Crystal record: MgRh4Se8 (F-43m)

The starting structure is a calculated one from the Alexandria database (agm006093018).

Method
The geometry is from r2SCAN (our DFT code, 500 eV cutoff) under symmetry constraints. Single-point runs followed with the hybrid HSE06 (our DFT code). Values from PBEsol (our DFT code) and the machine-learned potential PET-MAD-S 1.6 follow a separate relaxation.

Computing times, on virtual CPUs of a shared AMD EPYC server
Method | k-points | One run
r2SCAN (our DFT code) | 5×5×5 | 50 s on 1 CPU
r2SCAN (VASP) | 5×5×5 | not given
PBEsol (our DFT code) | 5×5×5 | 35 s on 1 CPU
OFR2 (VASP) | 5×5×5 | not given
r2SCAN+SOC (our DFT code) | 5×5×5 | 73 s on 2 CPUs
rMS-RPBEl (VASP) | 5×5×5 | not given
HSE06 (our DFT code) | 5×5×5 | 68 s on 8 CPUs
PET-MAD-S 1.6 | n/a | under 1 s on 1 CPU
One run is the wall time to compute the 13-atom cell from scratch, at fixed geometry with those k-points, plus any analysis of its bands, orbitals and charges, which differs between methods.

HSE06 tends to make a metal's bands too wide and its moments too large, so a GGA is often nearer to measurement. The density of states is a broadened average over interpolated bands, and can be 20% or more from the value at the Fermi level itself.

Structure
{"space_group": "F-43m (No. 216)", "abc_angstrom": [10.49, 10.49, 10.49], "angles": [90, 90, 90], "sites": [["Mg", "4a", 0, 0, 0], ["Se", "16e", 0.1391, 0.1391, 0.1391], ["Se", "16e", 0.1135, 0.1135, 0.6135], ["Rh", "16e", 0.1219, 0.1219, 0.3781]]}

Stability
At 0 K, PBEsol finds almost no stiffness against one strain.

Properties
Property | r2SCAN | HSE06 | PBEsol | PET-MAD-S 1.6
Formation energy (eV/atom) | −0.571 | n/a | −0.467 | −0.571
Volume per atom (Å³) | 22.20 | n/a | 21.80 | 22.45
Bulk modulus (GPa) | n/a | n/a | n/a | 48
Density of states within 0.4 eV of E_F (states/eV per atom) | 0.63 | 0.50 | 0.62 | n/a
Highest phonon at Γ (cm⁻¹) | n/a | n/a | 291 | 298

It has no band gap in r2SCAN, and the states at the Fermi level are mainly Se p and Rh d. It has none in HSE06 either.